Relaxed structures: CoNi3Si8

In CoNi3Si8, one Ni atom in 12 (site 1 of 2) was replaced by Al, Fe or Cu. All runs used one cell of 48 atoms, in which the atoms and the lattice relaxed.

CoNi3Si8 (P4/mmm), relaxed in PBE (VASP):
{"group": "P4/mmm", "cell": {"a": 3.828, "c": 10.814}, "sites": [["Co", "1b", 0, 0, 0.5], ["Ni", "1a", 0, 0, 0], ["Ni", "2h", 0.5, 0.5, 0.2488], ["Si", "4i", 0, 0.5, 0.1259], ["Si", "4i", 0, 0.5, 0.3781]]}

Al substituting for Ni (site 1 of 2) in CoNi3Si8 (P4/mmm), 1 in 12, relaxed in PBE (VASP):
{"group": "I4/mmm", "cell": {"a": 7.616, "c": 22.361}, "sites": [["Al", "2a", 0, 0, 0], ["Co", "4d", 0, 0.5, 0.25], ["Co", "4e", 0, 0, 0.245], ["Ni", "2b", 0, 0, 0.5], ["Ni", "4c", 0, 0.5, 0], ["Ni", "16m", 0.243, 0.243, 0.3719], ["Si", "16n", 0, 0.2454, 0.3071], ["Si", "16n", 0, 0.2475, 0.4366], ["Si", "16n", 0, 0.2534, 0.1888], ["Si", "16n", 0, 0.2606, 0.0695]]}

Fe substituting for Ni (site 1 of 2) in CoNi3Si8 (P4/mmm), 1 in 12, relaxed in PBE (VASP):
{"group": "I4/mmm", "cell": {"a": 7.631, "c": 21.627}, "sites": [["Co", "4d", 0, 0.5, 0.25], ["Co", "4e", 0, 0, 0.2477], ["Fe", "2a", 0, 0, 0], ["Ni", "2b", 0, 0, 0.5], ["Ni", "4c", 0, 0.5, 0], ["Ni", "16m", 0.2477, 0.2477, 0.3752], ["Si", "16n", 0, 0.2463, 0.0624], ["Si", "16n", 0, 0.2481, 0.3099], ["Si", "16n", 0, 0.2511, 0.1878], ["Si", "16n", 0, 0.2516, 0.4373]]}

Cu substituting for Ni (site 1 of 2) in CoNi3Si8 (P4/mmm), 1 in 12, relaxed in PBE (VASP):
{"group": "I4/mmm", "cell": {"a": 7.674, "c": 21.7}, "sites": [["Co", "4d", 0, 0.5, 0.25], ["Co", "4e", 0, 0, 0.2501], ["Cu", "2a", 0, 0, 0], ["Ni", "2b", 0, 0, 0.5], ["Ni", "4c", 0, 0.5, 0], ["Ni", "16m", 0.2496, 0.2496, 0.3752], ["Si", "16n", 0, 0.2489, 0.4369], ["Si", "16n", 0, 0.25, 0.3106], ["Si", "16n", 0, 0.2501, 0.1895], ["Si", "16n", 0, 0.2544, 0.0643]]}
